Relaxed structures: TiMoCoAl

In TiMoCoAl, one Mo atom in 8 was replaced by Mn, Fe or W. All runs used one cell of 32 atoms, in which the atoms and the lattice relaxed.

TiMoCoAl (F-43m), spin-polarized, relaxed in r2SCAN:
{"group": "F-43m", "cell": {"a": 6.137}, "sites": [["Al", "4b", 0, 0, 0.5], ["Co", "4d", 0.25, 0.25, 0.75], ["Mo", "4a", 0, 0, 0], ["Ti", "4c", 0.25, 0.25, 0.25]]}

Mn substituting for Mo in TiMoCoAl (F-43m), 1 in 8, spin-polarized, relaxed in r2SCAN:
{"group": "F-43m", "cell": {"a": 12.245}, "sites": [["Al", "4c", 0.25, 0.25, 0.25], ["Al", "4d", 0.25, 0.25, 0.75], ["Al", "24f", 0, 0, 0.2512], ["Co", "16e", 0.125, 0.125, 0.625], ["Co", "16e", 0.1255, 0.1255, 0.1255], ["Mn", "4a", 0, 0, 0], ["Mo", "4b", 0, 0, 0.5], ["Mo", "24g", 0.0012, 0.25, 0.75], ["Ti", "16e", 0.1232, 0.1232, 0.8768], ["Ti", "16e", 0.1253, 0.1253, 0.3747]]}

Mn substituting for Mo in TiMoCoAl (F-43m), 1 in 8, spin-polarized, relaxed in PBEsol:
{"group": "F-43m", "cell": {"a": 12.102}, "sites": [["Al", "4c", 0.25, 0.25, 0.25], ["Al", "4d", 0.25, 0.25, 0.75], ["Al", "24f", 0, 0, 0.2507], ["Co", "16e", 0.1246, 0.1246, 0.1246], ["Co", "16e", 0.1249, 0.1249, 0.6249], ["Mn", "4a", 0, 0, 0], ["Mo", "4b", 0, 0, 0.5], ["Mo", "24g", 0.0014, 0.25, 0.75], ["Ti", "16e", 0.1222, 0.1222, 0.8778], ["Ti", "16e", 0.1252, 0.1252, 0.3748]]}

Fe substituting for Mo in TiMoCoAl (F-43m), 1 in 8, spin-polarized, relaxed in r2SCAN:
{"group": "F-43m", "cell": {"a": 12.228}, "sites": [["Al", "4c", 0.25, 0.25, 0.25], ["Al", "4d", 0.25, 0.25, 0.75], ["Al", "24f", 0, 0, 0.2522], ["Co", "16e", 0.1232, 0.1232, 0.1232], ["Co", "16e", 0.1249, 0.1249, 0.6249], ["Fe", "4a", 0, 0, 0], ["Mo", "4b", 0, 0, 0.5], ["Mo", "24g", 0.0023, 0.25, 0.75], ["Ti", "16e", 0.1215, 0.1215, 0.8785], ["Ti", "16e", 0.1258, 0.1258, 0.3742]]}

Fe substituting for Mo in TiMoCoAl (F-43m), 1 in 8, spin-polarized, relaxed in PBEsol:
{"group": "F-43m", "cell": {"a": 12.089}, "sites": [["Al", "4c", 0.25, 0.25, 0.25], ["Al", "4d", 0.25, 0.25, 0.75], ["Al", "24f", 0, 0, 0.2519], ["Co", "16e", 0.1251, 0.1251, 0.6251], ["Co", "16e", 0.1252, 0.1252, 0.1252], ["Fe", "4a", 0, 0, 0], ["Mo", "4b", 0, 0, 0.5], ["Mo", "24g", 0.0024, 0.25, 0.75], ["Ti", "16e", 0.1198, 0.1198, 0.8802], ["Ti", "16e", 0.1258, 0.1258, 0.3742]]}

W substituting for Mo in TiMoCoAl (F-43m), 1 in 8, spin-polarized, relaxed in r2SCAN:
{"group": "F-43m", "cell": {"a": 12.273}, "sites": [["Al", "4c", 0.25, 0.25, 0.25], ["Al", "4d", 0.25, 0.25, 0.75], ["Al", "24f", 0, 0, 0.2494], ["Co", "16e", 0.1242, 0.1242, 0.1242], ["Co", "16e", 0.125, 0.125, 0.625], ["Mo", "4b", 0, 0, 0.5], ["Mo", "24g", 0.0003, 0.25, 0.25], ["Ti", "16e", 0.1249, 0.1249, 0.3751], ["Ti", "16e", 0.1256, 0.1256, 0.8744], ["W", "4a", 0, 0, 0]]}

W substituting for Mo in TiMoCoAl (F-43m), 1 in 8, spin-polarized, relaxed in PBEsol:
{"group": "F-43m", "cell": {"a": 12.139}, "sites": [["Al", "4c", 0.25, 0.25, 0.25], ["Al", "4d", 0.25, 0.25, 0.75], ["Al", "24f", 0, 0, 0.2497], ["Co", "16e", 0.1233, 0.1233, 0.1233], ["Co", "16e", 0.1249, 0.1249, 0.6249], ["Mo", "4b", 0, 0, 0.5], ["Mo", "24g", 0.0004, 0.25, 0.25], ["Ti", "16e", 0.1249, 0.1249, 0.3751], ["Ti", "16e", 0.1259, 0.1259, 0.8741], ["W", "4a", 0, 0, 0]]}
